Relaxed structures: Zr4C

Superlattices of Zr4C and Hf4C were built with (001) interfaces. Each has n planes of Zr and then n of Hf, and n was varied. Each stands free: its atoms and lattice relaxed, so the two kinds of layer share one in-plane lattice. The two pure crystals are given unstrained, in the same structure.

Zr4C (Pm-3m), relaxed in LDA (GPAW):
{"group": "Pm-3m", "cell": {"a": 4.532}, "sites": [["C", "1b", 0.5, 0.5, 0.5], ["Zr", "1a", 0, 0, 0], ["Zr", "3c", 0, 0.5, 0.5]]}

Zr4C (Pm-3m), relaxed in BEEF-vdW (VASP):
{"group": "Pm-3m", "cell": {"a": 4.626}, "sites": [["C", "1b", 0.5, 0.5, 0.5], ["Zr", "1a", 0, 0, 0], ["Zr", "3c", 0, 0.5, 0.5]]}

Hf2Zr2C (P4/mmm), 1 + 1 superlattice, relaxed in r2SCAN (VASP):
{"group": "P4/mmm", "cell": {"a": 4.648, "c": 4.482}, "sites": [["C", "1d", 0.5, 0.5, 0.5], ["Hf", "1a", 0, 0, 0], ["Hf", "1c", 0.5, 0.5, 0], ["Zr", "2e", 0, 0.5, 0.5]]}

Hf2Zr2C (P4/mmm), 1 + 1 superlattice, relaxed in PBEsol (VASP):
{"group": "P4/mmm", "cell": {"a": 4.591, "c": 4.46}, "sites": [["C", "1d", 0.5, 0.5, 0.5], ["Hf", "1a", 0, 0, 0], ["Hf", "1c", 0.5, 0.5, 0], ["Zr", "2e", 0, 0.5, 0.5]]}

Hf2Zr2C (P4/mmm), 1 + 1 superlattice, relaxed in LDA (GPAW):
{"group": "P4/mmm", "cell": {"a": 4.543, "c": 4.434}, "sites": [["C", "1d", 0.5, 0.5, 0.5], ["Hf", "1a", 0, 0, 0], ["Hf", "1c", 0.5, 0.5, 0], ["Zr", "2e", 0, 0.5, 0.5]]}

Hf2Zr2C (P4/mmm), 1 + 1 superlattice, relaxed in BEEF-vdW (VASP):
{"group": "P4/mmm", "cell": {"a": 4.645, "c": 4.504}, "sites": [["C", "1d", 0.5, 0.5, 0.5], ["Hf", "1a", 0, 0, 0], ["Hf", "1c", 0.5, 0.5, 0], ["Zr", "2e", 0, 0.5, 0.5]]}

Hf2Zr2C (P4mm), 2 + 2 superlattice, relaxed in PBEsol (VASP):
{"group": "P4mm", "cell": {"a": 4.542, "c": 9.095}, "sites": [["C", "1b", 0.5, 0.5, 0.2478], ["C", "1b", 0.5, 0.5, 0.7524], ["Hf", "1a", 0, 0, 0.0022], ["Hf", "1b", 0.5, 0.5, 0.0008], ["Hf", "2c", 0, 0.5, 0.2463], ["Zr", "1a", 0, 0, 0.4978], ["Zr", "1b", 0.5, 0.5, 0.4991], ["Zr", "2c", 0, 0.5, 0.7536]]}

Hf2Zr2C (P4mm), 2 + 2 superlattice, relaxed in BEEF-vdW (VASP):
{"group": "P4mm", "cell": {"a": 4.593, "c": 9.197}, "sites": [["C", "1b", 0.5, 0.5, 0.2477], ["C", "1b", 0.5, 0.5, 0.7524], ["Hf", "1a", 0, 0, 0.002], ["Hf", "1b", 0.5, 0.5, 0.0008], ["Hf", "2c", 0, 0.5, 0.2465], ["Zr", "1a", 0, 0, 0.498], ["Zr", "1b", 0.5, 0.5, 0.499], ["Zr", "2c", 0, 0.5, 0.7536]]}

Hf2Zr2C (P4/mmm), 3 + 3 superlattice, relaxed in r2SCAN (VASP):
{"group": "P4/mmm", "cell": {"a": 4.607, "c": 13.662}, "sites": [["C", "1c", 0.5, 0.5, 0], ["C", "2h", 0.5, 0.5, 0.3302], ["Hf", "2f", 0, 0.5, 0], ["Hf", "2g", 0, 0, 0.1629], ["Hf", "2h", 0.5, 0.5, 0.1643], ["Zr", "1b", 0, 0, 0.5], ["Zr", "1d", 0.5, 0.5, 0.5], ["Zr", "4i", 0, 0.5, 0.3294]]}

Hf2Zr2C (P4/mmm), 3 + 3 superlattice, relaxed in PBEsol (VASP):
{"group": "P4/mmm", "cell": {"a": 4.558, "c": 13.549}, "sites": [["C", "1c", 0.5, 0.5, 0], ["C", "2h", 0.5, 0.5, 0.3309], ["Hf", "2f", 0, 0.5, 0], ["Hf", "2g", 0, 0, 0.1637], ["Hf", "2h", 0.5, 0.5, 0.1649], ["Zr", "1b", 0, 0, 0.5], ["Zr", "1d", 0.5, 0.5, 0.5], ["Zr", "4i", 0, 0.5, 0.33]]}

Hf2Zr2C (P4/mmm), 3 + 3 superlattice, relaxed in BEEF-vdW (VASP):
{"group": "P4/mmm", "cell": {"a": 4.61, "c": 13.699}, "sites": [["C", "1c", 0.5, 0.5, 0], ["C", "2h", 0.5, 0.5, 0.3309], ["Hf", "2f", 0, 0.5, 0], ["Hf", "2g", 0, 0, 0.1638], ["Hf", "2h", 0.5, 0.5, 0.1648], ["Zr", "1b", 0, 0, 0.5], ["Zr", "1d", 0.5, 0.5, 0.5], ["Zr", "4i", 0, 0.5, 0.33]]}

Hf4C (Pm-3m), relaxed in PBEsol (VASP):
{"group": "Pm-3m", "cell": {"a": 4.509}, "sites": [["C", "1b", 0.5, 0.5, 0.5], ["Hf", "1a", 0, 0, 0], ["Hf", "3c", 0, 0.5, 0.5]]}

Hf4C (Pm-3m), relaxed in LDA (GPAW):
{"group": "Pm-3m", "cell": {"a": 4.475}, "sites": [["C", "1b", 0.5, 0.5, 0.5], ["Hf", "1a", 0, 0, 0], ["Hf", "3c", 0, 0.5, 0.5]]}

Hf4C (Pm-3m), relaxed in BEEF-vdW (VASP):
{"group": "Pm-3m", "cell": {"a": 4.561}, "sites": [["C", "1b", 0.5, 0.5, 0.5], ["Hf", "1a", 0, 0, 0], ["Hf", "3c", 0, 0.5, 0.5]]}
